Relaxed structures: BaCaZnTe3

One point defect at a time was put into BaCaZnTe3: Ba-on-Ca antisite; Te vacancy (6-fold site); Te vacancy (5-fold site). The perfect cell has 36 atoms. Its lattice was held, and the atoms relaxed.

BaCaZnTe3 (Cmcm), relaxed in HSE06:
{"group": "Cmcm", "cell": {"a": 4.524, "b": 15.069, "c": 11.884}, "sites": [["Ba", "4c", 0, 0.2471, 0.25], ["Ca", "4a", 0, 0, 0], ["Te", "4c", 0, 0.072, 0.75], ["Te", "8f", 0, 0.3621, 0.5699], ["Zn", "4c", 0, 0.4656, 0.75]]}

A neutral Ba-on-Ca antisite in BaCaZnTe3 (Cmcm), 36-atom cell, relaxed in HSE06:
{"group": "C2/m", "cell": {"a": 15.069, "b": 13.573, "c": 11.884, "beta": 90.0}, "sites": [["Ba", "2a", 0, 0, 0], ["Ba", "4i", 0.2486, 0, 0.2556], ["Ba", "8j", 0.2497, 0.3351, 0.2619], ["Ca", "2c", 0, 0, 0.5], ["Ca", "4g", 0, 0.3364, 0], ["Ca", "4h", 0, 0.3327, 0.5], ["Te", "4i", 0.0715, 0, 0.7385], ["Te", "4i", 0.1369, 0.5, 0.4356], ["Te", "4i", 0.1399, 0.5, 0.0744], ["Te", "8j", 0.0713, 0.3337, 0.7497], ["Te", "8j", 0.1388, 0.1668, 0.4351], ["Te", "8j", 0.1443, 0.176, 0.079], ["Zn", "4i", 0.0356, 0.5, 0.2523], ["Zn", "8j", 0.0364, 0.1689, 0.2538]]}

A neutral Ba-on-Ca antisite in BaCaZnTe3 (Cmcm), 36-atom cell, relaxed in PBEsol:
{"group": "C2/m", "cell": {"a": 14.744, "b": 13.369, "c": 11.635, "beta": 90.0}, "sites": [["Ba", "2a", 0, 0, 0], ["Ba", "4i", 0.25, 0.5, 0.7458], ["Ba", "8j", 0.2491, 0.1647, 0.7389], ["Ca", "2c", 0, 0, 0.5], ["Ca", "4g", 0, 0.3365, 0], ["Ca", "4h", 0, 0.3323, 0.5], ["Te", "4i", 0.0714, 0, 0.7384], ["Te", "4i", 0.1399, 0.5, 0.4387], ["Te", "4i", 0.1434, 0.5, 0.071], ["Te", "8j", 0.0706, 0.3336, 0.7499], ["Te", "8j", 0.1419, 0.1665, 0.4371], ["Te", "8j", 0.148, 0.1761, 0.0747], ["Zn", "4i", 0.0377, 0.5, 0.2523], ["Zn", "8j", 0.0384, 0.1683, 0.2527]]}

A neutral Ba-on-Ca antisite in BaCaZnTe3 (Cmcm), 36-atom cell, relaxed in r2SCAN:
{"group": "C2/m", "cell": {"a": 15.071, "b": 13.569, "c": 11.864, "beta": 90.0}, "sites": [["Ba", "2a", 0, 0, 0], ["Ba", "4i", 0.25, 0.5, 0.7449], ["Ba", "8j", 0.2488, 0.1649, 0.7384], ["Ca", "2c", 0, 0, 0.5], ["Ca", "4g", 0, 0.3364, 0], ["Ca", "4h", 0, 0.3327, 0.5], ["Te", "4i", 0.07, 0, 0.7383], ["Te", "4i", 0.1371, 0.5, 0.4358], ["Te", "4i", 0.1403, 0.5, 0.0734], ["Te", "8j", 0.0695, 0.3337, 0.7498], ["Te", "8j", 0.139, 0.1667, 0.4352], ["Te", "8j", 0.1449, 0.1762, 0.078], ["Zn", "4i", 0.0373, 0.5, 0.252], ["Zn", "8j", 0.0381, 0.1689, 0.2534]]}

A neutral Te vacancy (6-fold site) in BaCaZnTe3 (Cmcm), 36-atom cell, relaxed in HSE06:
{"group": "Amm2", "cell": {"a": 11.884, "b": 13.573, "c": 15.069}, "sites": [["Ba", "2a", 0, 0, 0.5843], ["Ba", "2b", 0.5, 0, 0.0685], ["Ba", "4d", 0, 0.1656, 0.0796], ["Ba", "4e", 0.5, 0.1757, 0.5963], ["Ca", "4c", 0.2453, 0, 0.3327], ["Ca", "8f", 0.2536, 0.1689, 0.8333], ["Te", "2a", 0, 0, 0.2616], ["Te", "4c", 0.18, 0, 0.9691], ["Te", "4c", 0.3223, 0, 0.6951], ["Te", "4d", 0, 0.1693, 0.7621], ["Te", "4e", 0.5, 0.1726, 0.9034], ["Te", "8f", 0.1814, 0.1646, 0.4725], ["Te", "8f", 0.3208, 0.1604, 0.1971], ["Zn", "2a", 0, 0, 0.8661], ["Zn", "2b", 0.5, 0, 0.8053], ["Zn", "4d", 0, 0.1656, 0.3692], ["Zn", "4e", 0.5, 0.0989, 0.2917]]}

A neutral Te vacancy (6-fold site) in BaCaZnTe3 (Cmcm), 36-atom cell, relaxed in PBEsol:
{"group": "Amm2", "cell": {"a": 11.635, "b": 13.369, "c": 14.744}, "sites": [["Ba", "2a", 0, 0, 0.5858], ["Ba", "2b", 0.5, 0, 0.0666], ["Ba", "4d", 0, 0.1648, 0.0817], ["Ba", "4e", 0.5, 0.1743, 0.5921], ["Ca", "4c", 0.2483, 0, 0.3348], ["Ca", "8f", 0.2526, 0.1688, 0.8325], ["Te", "2a", 0, 0, 0.2645], ["Te", "4c", 0.1833, 0, 0.972], ["Te", "4c", 0.3188, 0, 0.6913], ["Te", "4d", 0, 0.1696, 0.7627], ["Te", "4e", 0.5, 0.1748, 0.9001], ["Te", "8f", 0.185, 0.1655, 0.4767], ["Te", "8f", 0.3184, 0.1601, 0.1937], ["Zn", "2a", 0, 0, 0.8679], ["Zn", "2b", 0.5, 0, 0.802], ["Zn", "4d", 0, 0.1657, 0.3725], ["Zn", "4e", 0.5, 0.0997, 0.2913]]}

A neutral Te vacancy (6-fold site) in BaCaZnTe3 (Cmcm), 36-atom cell, relaxed in r2SCAN:
{"group": "Amm2", "cell": {"a": 11.864, "b": 13.569, "c": 15.071}, "sites": [["Ba", "2a", 0, 0, 0.586], ["Ba", "2b", 0.5, 0, 0.0668], ["Ba", "4d", 0, 0.1655, 0.0813], ["Ba", "4e", 0.5, 0.1752, 0.5936], ["Ca", "4c", 0.2464, 0, 0.3329], ["Ca", "8f", 0.2536, 0.1686, 0.8333], ["Te", "2a", 0, 0, 0.2639], ["Te", "4c", 0.1805, 0, 0.9695], ["Te", "4c", 0.3216, 0, 0.6946], ["Te", "4d", 0, 0.1694, 0.764], ["Te", "4e", 0.5, 0.1716, 0.9017], ["Te", "8f", 0.1822, 0.1648, 0.473], ["Te", "8f", 0.3207, 0.1606, 0.1969], ["Zn", "2a", 0, 0, 0.8679], ["Zn", "2b", 0.5, 0, 0.8036], ["Zn", "4d", 0, 0.1655, 0.3711], ["Zn", "4e", 0.5, 0.0962, 0.2886]]}

A neutral Te vacancy (5-fold site) in BaCaZnTe3 (Cmcm), 36-atom cell, relaxed in HSE06:
35
Lattice="6.7865 -7.5343 0 -6.7865 -7.5343 0 0 0 -11.8842" pbc="T T T"
Ca 2.262 -7.541 -11.883
Te -0.059 -5.51 -11.086
Te 4.584 -5.51 -11.086
Te -4.524 -5.462 -11.015
Ba 2.262 -3.78 -9.231
Ba -0.003 -11.327 -8.922
Te 2.262 -8.605 -8.891
Zn -4.524 -6.996 -8.873
Zn 0.003 -6.998 -8.898
Zn 4.521 -6.998 -8.898
Ba -2.259 -3.792 -8.922
Te -2.274 -8.598 -8.809
Te 0.012 -1.064 -8.809
Te 0.067 -5.373 -6.806
Te 4.458 -5.373 -6.806
Te -4.524 -5.436 -6.721
Ca -0.08 -14.917 -5.876
Ca 2.262 -7.524 -5.922
Ca -2.182 -7.383 -5.876
Te -0.058 -9.583 -5.07
Te 4.582 -9.583 -5.07
Zn -4.524 -8.481 -3.635
Ba 2.262 -11.298 -2.978
Te 2.262 -6.428 -2.966
Te -0.028 -13.981 -2.92
Zn -0.019 -8.004 -2.923
Zn 4.543 -8.004 -2.923
Te -2.235 -6.447 -2.92
Ba -2.225 -11.279 -2.83
Ba -0.037 -3.744 -2.83
Te -4.524 -9.668 -0.831
Te 0.026 -9.615 -0.797
Te 4.498 -9.615 -0.797
Ca -6.726 -7.594 -0.001
Ca -2.322 -7.594 -0.001

A neutral Te vacancy (5-fold site) in BaCaZnTe3 (Cmcm), 36-atom cell, relaxed in PBEsol:
35
Lattice="6.6846 -7.3722 0 -6.6846 -7.3722 0 0 0 -11.6346" pbc="T T T"
Ca -2.282 -7.446 -11.615
Ca 2.228 -7.396 -11.629
Ca 0.054 -0.074 -11.615
Te -0.056 -5.354 -10.884
Te 4.513 -5.354 -10.884
Te -4.456 -5.3 -10.831
Ba 2.228 -3.705 -8.994
Ba -0.002 -11.064 -8.743
Te 2.228 -8.409 -8.697
Zn -4.456 -6.808 -8.691
Zn -0.002 -6.819 -8.704
Zn 4.458 -6.819 -8.704
Ba -2.226 -3.692 -8.743
Te -2.247 -8.409 -8.615
Te 0.018 -1.037 -8.615
Te -4.456 -5.259 -6.552
Te 0.051 -5.21 -6.611
Te 4.405 -5.21 -6.611
Ca 2.228 -7.349 -5.794
Ca -0.053 -14.608 -5.743
Ca -2.175 -7.236 -5.743
Te -0.046 -9.414 -5.016
Te 4.502 -9.414 -5.016
Zn -4.456 -8.281 -3.525
Ba 2.228 -11.07 -2.926
Zn -0.019 -7.866 -2.866
Zn 4.475 -7.866 -2.866
Te 2.228 -6.303 -2.891
Te -0.008 -13.702 -2.842
Ba -2.208 -11.036 -2.845
Te -2.22 -6.33 -2.842
Ba -0.02 -3.664 -2.845
Te -4.456 -9.491 -0.817
Te 0.018 -9.472 -0.757
Te 4.439 -9.472 -0.757

A neutral Te vacancy (5-fold site) in BaCaZnTe3 (Cmcm), 36-atom cell, relaxed in r2SCAN:
35
Lattice="6.7845 -7.5355 0 -6.7845 -7.5355 0 0 0 -11.8641" pbc="T T T"
Ca -6.728 -7.596 -11.862
Ca -2.318 -7.596 -11.862
Ca 2.261 -7.552 -11.86
Te -0.055 -5.51 -11.064
Te 4.578 -5.51 -11.064
Te -4.523 -5.46 -11.005
Ba 2.261 -3.771 -9.196
Ba -0.003 -11.306 -8.905
Te 2.261 -8.579 -8.871
Zn -4.523 -6.972 -8.858
Zn 0.002 -6.974 -8.874
Zn 4.521 -6.974 -8.874
Ba -2.259 -3.77 -8.905
Te -2.278 -8.576 -8.795
Te 0.016 -1.04 -8.795
Te 0.057 -5.37 -6.773
Te 4.466 -5.37 -6.773
Te -4.523 -5.43 -6.705
Ca -0.064 -14.932 -5.86
Ca 2.261 -7.519 -5.908
Ca -2.197 -7.396 -5.86
Te -0.051 -9.586 -5.076
Te 4.574 -9.586 -5.076
Zn -4.523 -8.486 -3.615
Ba 2.261 -11.323 -2.974
Te 2.261 -6.457 -2.953
Te -0.03 -14.011 -2.915
Ba -2.235 -11.289 -2.864
Zn -0.018 -8.03 -2.922
Zn 4.541 -8.03 -2.922
Te -2.232 -6.475 -2.915
Ba -0.026 -3.754 -2.864
Te -4.523 -9.662 -0.849
Te 0.02 -9.628 -0.796
Te 4.503 -9.628 -0.796
